Relaxed structures: PdAuSn

Films of PdAuSn with (110) faces were cut to different thicknesses. Each has the bulk's composition, and bare surfaces. The in-plane lattice was held at the bulk's, and all atoms relaxed.

PdAuSn (I4mm), relaxed in r2SCAN:
{"group": "I4mm", "cell": {"a": 3.603, "c": 8.445}, "sites": [["Au", "2a", 0, 0, 0.6647], ["Pd", "2a", 0, 0, 0.0013], ["Sn", "2a", 0, 0, 0.3361]]}

The (110) surface of PdAuSn (I4mm), 7.5 Å film, relaxed in r2SCAN:
9
Lattice="4.9317 0.0492 0 -2.3444 4.3391 0 0 0 18.0106" pbc="T T F"
Sn 3.717 0.765 6.45
Au -1.148 3.634 6.396
Pd 1.267 2.21 6.63
Au 2.573 1.44 9.005
Sn 0.116 2.888 9.005
Pd -2.307 4.317 9.005
Pd 1.267 2.21 11.381
Sn 3.717 0.765 11.561
Au -1.148 3.634 11.615

The (110) surface of PdAuSn (I4mm), 7.5 Å film, relaxed in PBEsol:
9
Lattice="4.9205 0.0136 0 -2.3701 4.3121 0 0 0 18.0106" pbc="T T F"
Au -1.166 3.602 6.442
Sn 3.71 0.728 6.472
Pd 1.252 2.177 6.653
Au 2.547 1.413 9.005
Sn 0.086 2.864 9.005
Pd -2.344 4.297 9.005
Pd 1.252 2.177 11.357
Sn 3.71 0.728 11.539
Au -1.166 3.602 11.568

The (110) surface of PdAuSn (I4mm), 10.0 Å film, relaxed in r2SCAN:
12
Lattice="4.9317 0.0492 0 -2.3444 4.3391 0 0 0 20.5159" pbc="T T F"
Au -1.156 3.638 6.325
Sn 3.662 0.798 6.445
Pd 1.25 2.22 6.661
Pd -2.3 4.313 8.856
Sn 0.151 2.868 9.037
Au 2.549 1.454 9.064
Sn 3.789 0.723 11.479
Au -1.089 3.599 11.452
Pd 1.338 2.168 11.66
Pd 4.888 0.075 13.854
Sn 0.024 2.943 14.071
Au 2.483 1.493 14.191

The (110) surface of PdAuSn (I4mm), 10.0 Å film, relaxed in PBEsol:
12
Lattice="4.9205 0.0136 0 -2.3701 4.3121 0 0 0 20.5159" pbc="T T F"
Au -1.164 3.601 6.387
Sn 3.66 0.757 6.485
Pd 1.247 2.179 6.697
Pd -2.341 4.295 8.867
Sn 0.119 2.845 9.045
Au 2.516 1.431 9.091
Au -1.129 3.58 11.425
Sn 3.764 0.695 11.471
Pd 1.304 2.146 11.649
Pd 4.893 0.03 13.819
Sn 0.015 2.906 14.03
Au 2.482 1.452 14.128

The (110) surface of PdAuSn (I4mm), 12.5 Å film, relaxed in r2SCAN:
15
Lattice="4.9317 0.0492 0 -2.3444 4.3391 0 0 0 23.0212" pbc="T T F"
Au -1.176 3.65 6.324
Sn 3.669 0.793 6.416
Pd 1.23 2.232 6.614
Pd -2.296 4.31 8.905
Au 2.558 1.449 8.999
Sn 0.136 2.877 9.026
Sn 3.782 0.727 11.511
Pd 1.322 2.178 11.511
Au -1.137 3.627 11.511
Au 2.558 1.449 14.022
Sn 0.136 2.877 13.995
Pd -2.296 4.31 14.116
Pd 1.23 2.232 16.407
Sn 3.669 0.793 16.605
Au -1.176 3.65 16.697

The (110) surface of PdAuSn (I4mm), 12.5 Å film, relaxed in PBEsol:
15
Lattice="4.9205 0.0136 0 -2.3701 4.3121 0 0 0 23.0212" pbc="T T F"
Au -1.179 3.61 6.404
Sn 3.671 0.75 6.475
Pd 1.229 2.19 6.676
Pd -2.334 4.291 8.926
Au 2.53 1.423 9.04
Sn 0.103 2.854 9.056
Sn 3.762 0.697 11.511
Pd 1.292 2.153 11.511
Au -1.176 3.608 11.511
Au 2.53 1.423 13.981
Sn 0.103 2.854 13.966
Pd -2.334 4.291 14.096
Pd 1.229 2.19 16.346
Sn 3.671 0.75 16.547
Au -1.179 3.61 16.617

The (110) surface of PdAuSn (I4mm), 15.0 Å film, relaxed in r2SCAN:
18
Lattice="4.9317 0.0492 0 -2.3444 4.3391 0 0 0 25.5265" pbc="T T F"
Au -1.113 3.613 6.202
Sn 3.691 0.781 6.352
Pd 1.289 2.197 6.625
Pd -2.273 4.297 8.684
Au 2.592 1.429 9.041
Sn 0.167 2.858 8.991
Au -1.232 3.683 11.356
Pd 1.254 2.217 11.545
Sn 3.676 0.789 11.574
Pd 4.892 0.072 13.982
Sn 0.038 2.934 13.953
Au 2.406 1.538 14.17
Sn 3.805 0.713 16.535
Au -1.046 3.574 16.485
Pd 1.366 2.152 16.842
Pd 4.927 0.052 18.902
Sn 0.053 2.926 19.174
Au 2.525 1.468 19.324

The (110) surface of PdAuSn (I4mm), 15.0 Å film, relaxed in PBEsol:
18
Lattice="4.9205 0.0136 0 -2.3701 4.3121 0 0 0 25.5265" pbc="T T F"
Au -1.136 3.585 6.317
Sn 3.679 0.746 6.429
Pd 1.272 2.165 6.692
Pd -2.323 4.284 8.763
Sn 0.127 2.84 9.031
Au 2.548 1.412 9.089
Au -1.233 3.642 11.38
Sn 3.687 0.741 11.564
Pd 1.259 2.173 11.576
Pd 4.904 0.023 13.951
Sn 0.042 2.89 13.962
Au 2.412 1.492 14.147
Au -1.097 3.562 16.438
Sn 3.772 0.691 16.496
Pd 1.323 2.135 16.764
Pd 4.917 0.015 18.835
Sn 0.033 2.895 19.098
Au 2.509 1.436 19.21
